Crystal record: TiZrAg (I4mm)

This crystal was modelled from HfZrAg (I4mm) by replacing Hf by Ti.

r2SCAN: meta-GGA DFT, gave the structure
PBEsol: plane-wave DFT, relaxed for itself

Computing times, on virtual CPUs of a shared AMD EPYC server
Method | k-points | One run
r2SCAN | 12×12×12 | 50 s on 1 CPU
PBEsol | 12×12×12 | 28 s on 1 CPU
r2SCAN+SOC | 12×12×12 | 99 s on 1 CPU
HSE06 | 10×10×10 | 44 s on 6 CPUs
PBEsol+DMFT (w2dynamics) | 16×16×16 | not given
One run is the wall time to compute the 3-atom cell from scratch, at fixed geometry with those k-points, plus any analysis of its bands, orbitals and charges, which differs between methods. DMFT's k-points and times are for primitive cells, which can have fewer atoms, and one run covers its bands and all the iterations of its loop.

The plasma energy is the unscreened one, from the bands' slopes on the Fermi surface, which was sampled on a fine grid of its own, and not on the k-mesh. It is not the plasmon's energy, which is shifted by transitions between bands. Among metals that have been measured, Drude fits to optical data mostly come within 10% of such values for simple and noble metals. They are up to about 40% lower for transition metals and their compounds, and lower still for strongly correlated ones. The mean over directions is a root mean square. The resistivity is only the part that phonons cause in a perfect, ordered crystal, by the Boltzmann equation with harmonic phonons and no thermal expansion. In tests, half of 74 compounds measured 1.1 to 2 times r2SCAN's value, or 1.2 to 2.1 times PBEsol's, in part from their defects. A quarter measured more, carbides often several times as much, and a few about a third less than was computed. The mean over directions is the inverse of the mean conductivity, and is near a polycrystal's value.

The crystal is tetragonal (I4mm). Its primitive cell in POSCAR format:
TiZrAg
1.0
0 -3.1247 0
-3.1247 0 0
1.5624 -1.5624 -5.8831
Zr Ag Ti
1 1 1
Direct
0.335 0.665 0.33
0.6517 0.3483 0.6967
0.0022 0.9978 0.9955

Property | Method and value
Formation energy (eV/atom) | r2SCAN gives −0.062, PBEsol gives −0.088
Volume per atom (Å³) | r2SCAN gives 19.15, PBEsol gives 18.55
Resistivity from phonons at 300 K (mean over directions), in μΩ cm | r2SCAN gives 23.7, PBEsol gives 25.7
Drude plasma energy (mean over directions), in eV | r2SCAN gives 3.54, PBEsol gives 3.68

It has no band gap in r2SCAN, and the states at the Fermi level are mainly Ti d and Zr d. It has none in HSE06 either. Dynamical mean-field theory (PBEsol+DMFT in w2dynamics; U = 3.7 eV and J = 0.57 eV on Ti d) describes the paramagnet at 600 K. Such results depend on U and J. The paramagnet is a Fermi liquid. It has a mass enhancement of 1.1 and no large unscreened d moment.

At 0 K, r2SCAN finds no imaginary vibration in a supercell of 192 atoms.